Computed properties of In4CO4 (Cmc21)

In4CO4 was built from Al4CO4 (Cmc21) by replacing Al by In.

The geometry is from r2SCAN (VASP, 520 eV cutoff) under symmetry constraints. Single-point runs followed with the hybrid HSE06@PBE (GPAW). Values from PBEsol (VASP) and the machine-learned potential SevenNet-l3i5 follow a separate relaxation.

Computing times, on virtual CPUs of a shared Intel Xeon server
Method | k-points | One run
r2SCAN (VASP) | 4×4×2 | not given
r2SCAN (GPAW) | 4×4×2 | 12 min on 8 CPUs
PBEsol (VASP) | 4×4×2 | not given
TPSS (VASP) | 4×4×2 | not given
HSE06@PBE (GPAW) | 2×2×1 | 74 s on 6 CPUs
SevenNet-l3i5 | n/a | under 1 s on 1 CPU
One run is the wall time to compute the 18-atom cell from scratch, at fixed geometry with those k-points, plus any analysis of its bands, orbitals and charges, which differs between methods.

The formation energy's elemental references include diamond-cubic C.

Band gap (eV): r2SCAN gives 1.46, HSE06@PBE gives 2.25, PBEsol gives 1.10
Formation energy (eV/atom): r2SCAN gives −1.100, PBEsol gives −0.928, SevenNet-l3i5 gives −0.940
Volume per atom (Å³): r2SCAN gives 18.57, PBEsol gives 18.47, SevenNet-l3i5 gives 19.14
Bulk modulus (GPa): SevenNet-l3i5 gives 68
Harmonic-mean electron mass (m_e): r2SCAN gives 0.184, PBEsol gives 0.159
Harmonic-mean hole mass (m_e): PBEsol gives 0.51

In r2SCAN the gap is direct; the conduction edge is mainly In s and O s.

At 0 K, SevenNet-l3i5 finds no imaginary vibration in a supercell of 72 atoms.

Orthorhombic, Cmc21 (No. 36), with a = 6.668 Å, b = 9.645 Å, c = 10.394 Å
C 4a (0, 0.199, 0.6157)
O 8b (0.243, 0.066, 0.3254), 4a (0, 0.431, 0.0934), 4a (0, 0.197, 0.9393)
In 8b (0.237, 0.327, 0.0020), 4a (0, 0.601, 0.2118), 4a (0, 0.060, 0.7803)

In has 1 C at 2.13 to 2.18 and 3 O at 2.05 to 2.12 Å.